Relaxed structures: CsNaInBi

In CsNaInBi, every Na atom was replaced by Li or K. Each began in the structure of CsNaInBi, and the atoms and the lattice relaxed within its symmetry.

CsNaInBi (R3m), relaxed in PBEsol (VASP):
{"group": "R3m", "cell": {"a": 5.235, "c": 20.488}, "sites": [["Bi", "3a", 0, 0, 0.801], ["Cs", "3a", 0, 0, 0.9986], ["In", "3a", 0, 0, 0.2081], ["Na", "3a", 0, 0, 0.4769]]}

CsNaInBi (R3m), relaxed in LDA (GPAW):
{"group": "R3m", "cell": {"a": 5.134, "c": 20.053}, "sites": [["Bi", "3a", 0, 0, 0.2013], ["Cs", "3a", 0, 0, 0.002], ["In", "3a", 0, 0, 0.7922], ["Na", "3a", 0, 0, 0.5199]]}

CsNaInBi (R3m), relaxed in r2SCAN (GPAW):
{"group": "R3m", "cell": {"a": 5.254, "c": 21.11}, "sites": [["Bi", "3a", 0, 0, 0.8], ["Cs", "3a", 0, 0, 0.9982], ["In", "3a", 0, 0, 0.2068], ["Na", "3a", 0, 0, 0.4796]]}

CsNaInBi (R3m), relaxed in HSE06 (VASP):
{"group": "R3m", "cell": {"a": 5.262, "c": 21.267}, "sites": [["Bi", "3a", 0, 0, 0.8049], ["Cs", "3a", 0, 0, 0.9995], ["In", "3a", 0, 0, 0.2093], ["Na", "3a", 0, 0, 0.4708]]}

CsNaInBi (R3m), relaxed in HSE12 (VASP):
{"group": "R3m", "cell": {"a": 5.245, "c": 21.328}, "sites": [["Bi", "3a", 0, 0, 0.8059], ["Cs", "3a", 0, 0, 0.9996], ["In", "3a", 0, 0, 0.2097], ["Na", "3a", 0, 0, 0.4694]]}

CsLiInBi (R3m), relaxed in LDA (GPAW):
{"group": "R3m", "cell": {"a": 4.743, "c": 21.11}, "sites": [["Bi", "3a", 0, 0, 0.7959], ["Cs", "3a", 0, 0, 0.9981], ["In", "3a", 0, 0, 0.2064], ["Li", "3a", 0, 0, 0.4841]]}

CsLiInBi (R3m), relaxed in r2SCAN (GPAW):
{"group": "R3m", "cell": {"a": 4.869, "c": 22.058}, "sites": [["Bi", "3a", 0, 0, 0.7982], ["Cs", "3a", 0, 0, 0.9991], ["In", "3a", 0, 0, 0.2066], ["Li", "3a", 0, 0, 0.4807]]}

CsLiInBi (R3m), relaxed in HSE06 (VASP):
{"group": "R3m", "cell": {"a": 4.846, "c": 22.289}, "sites": [["Bi", "3a", 0, 0, 0.2011], ["Cs", "3a", 0, 0, 0.9996], ["In", "3a", 0, 0, 0.7927], ["Li", "3a", 0, 0, 0.522]]}

CsKInBi (R3m), relaxed in LDA (GPAW):
{"group": "R3m", "cell": {"a": 5.143, "c": 20.525}, "sites": [["Bi", "3a", 0, 0, 0.827], ["Cs", "3a", 0, 0, 0.0029], ["In", "3a", 0, 0, 0.2237], ["K", "3a", 0, 0, 0.431]]}

CsKInBi (R3m), relaxed in r2SCAN (GPAW):
{"group": "R3m", "cell": {"a": 5.36, "c": 21.248}, "sites": [["Bi", "3a", 0, 0, 0.8256], ["Cs", "3a", 0, 0, 0.0015], ["In", "3a", 0, 0, 0.2216], ["K", "3a", 0, 0, 0.4359]]}

CsKInBi (R3m), relaxed in HSE06 (VASP):
{"group": "R3m", "cell": {"a": 5.36, "c": 21.844}, "sites": [["Bi", "3a", 0, 0, 0.1725], ["Cs", "3a", 0, 0, 0.0015], ["In", "3a", 0, 0, 0.7791], ["K", "3a", 0, 0, 0.5623]]}

CsKInBi (R3m), relaxed in HSE12 (VASP):
{"group": "R3m", "cell": {"a": 5.336, "c": 21.922}, "sites": [["Bi", "3a", 0, 0, 0.8281], ["Cs", "3a", 0, 0, 0.9983], ["In", "3a", 0, 0, 0.221], ["K", "3a", 0, 0, 0.4372]]}
